Relaxed structures: TiO2

In TiO2, a fraction x of the Ti atoms was replaced by Ge. Every composition used one cell of 12 atoms with 4 of these sites, and the atoms and the lattice relaxed.

TiO2 (Fd-3m), relaxed in r2SCAN+rVV10 (our DFT code):
{"group": "Fd-3m", "origin": 2, "cell": {"a": 8.338}, "sites": [["O", "16d", 0, 0, 0.5], ["Ti", "8b", 0.125, 0.125, 0.625]]}

Ti3GeO8 (P-4m2), relaxed in r2SCAN (our DFT code):
{"group": "P-4m2", "cell": {"a": 5.831, "c": 8.248}, "sites": [["Ge", "1d", 0, 0, 0.5], ["O", "4j", 0, 0.2442, 0.3799], ["O", "4k", 0.249, 0.5, 0.128], ["Ti", "1b", 0.5, 0.5, 0], ["Ti", "2g", 0, 0.5, 0.2574]]}

Ti3GeO8 (P-4m2), relaxed in PBEsol (our DFT code):
{"group": "P-4m2", "cell": {"a": 5.831, "c": 8.245}, "sites": [["Ge", "1d", 0, 0, 0.5], ["O", "4j", 0, 0.2449, 0.3791], ["O", "4k", 0.249, 0.5, 0.1276], ["Ti", "1b", 0.5, 0.5, 0], ["Ti", "2g", 0, 0.5, 0.2566]]}

TiGeO4 (F-43m), relaxed in PBEsol+U (Quantum ESPRESSO):
{"group": "F-43m", "cell": {"a": 8.178}, "sites": [["Ge", "4d", 0.25, 0.25, 0.75], ["O", "16e", 0.1273, 0.1273, 0.6273], ["Ti", "4b", 0, 0, 0.5]]}

TiGeO4 (F-43m), relaxed in r2SCAN+rVV10 (our DFT code):
{"group": "F-43m", "cell": {"a": 8.14}, "sites": [["Ge", "4d", 0.25, 0.25, 0.75], ["O", "16e", 0.1273, 0.1273, 0.6273], ["Ti", "4b", 0, 0, 0.5]]}

TiGeO4 (F-43m), relaxed in LDA (CP2K):
{"group": "F-43m", "cell": {"a": 8.064}, "sites": [["Ge", "4d", 0.25, 0.25, 0.75], ["O", "16e", 0.1275, 0.1275, 0.6275], ["Ti", "4b", 0, 0, 0.5]]}

TiGe3O8 (P-4m2), unstable to distortion according to a learned potential, relaxed in r2SCAN (our DFT code):
{"group": "P-4m2", "cell": {"a": 5.675, "c": 8.045}, "sites": [["Ge", "1d", 0, 0, 0.5], ["Ge", "2g", 0, 0.5, 0.2584], ["O", "4j", 0, 0.2502, 0.3796], ["O", "4k", 0.2459, 0.5, 0.1322], ["Ti", "1b", 0.5, 0.5, 0]]}

TiGe3O8 (P-4m2), unstable to distortion according to a learned potential, relaxed in PBEsol (our DFT code):
{"group": "P-4m2", "cell": {"a": 5.691, "c": 8.062}, "sites": [["Ge", "1d", 0, 0, 0.5], ["Ge", "2g", 0, 0.5, 0.2576], ["O", "4j", 0, 0.2501, 0.3791], ["O", "4k", 0.2466, 0.5, 0.1312], ["Ti", "1b", 0.5, 0.5, 0]]}

GeO2 (Fd-3m), relaxed in PBEsol+U (Quantum ESPRESSO):
{"group": "Fd-3m", "origin": 2, "cell": {"a": 7.949}, "sites": [["Ge", "8b", 0.125, 0.125, 0.625], ["O", "16d", 0, 0, 0.5]]}

GeO2 (Fd-3m), relaxed in r2SCAN+rVV10 (our DFT code):
{"group": "Fd-3m", "origin": 2, "cell": {"a": 7.91}, "sites": [["Ge", "8b", 0.125, 0.125, 0.625], ["O", "16d", 0, 0, 0.5]]}

GeO2 (Fd-3m), relaxed in LDA (CP2K):
{"group": "Fd-3m", "origin": 2, "cell": {"a": 7.817}, "sites": [["Ge", "8b", 0.125, 0.125, 0.625], ["O", "16d", 0, 0, 0.5]]}
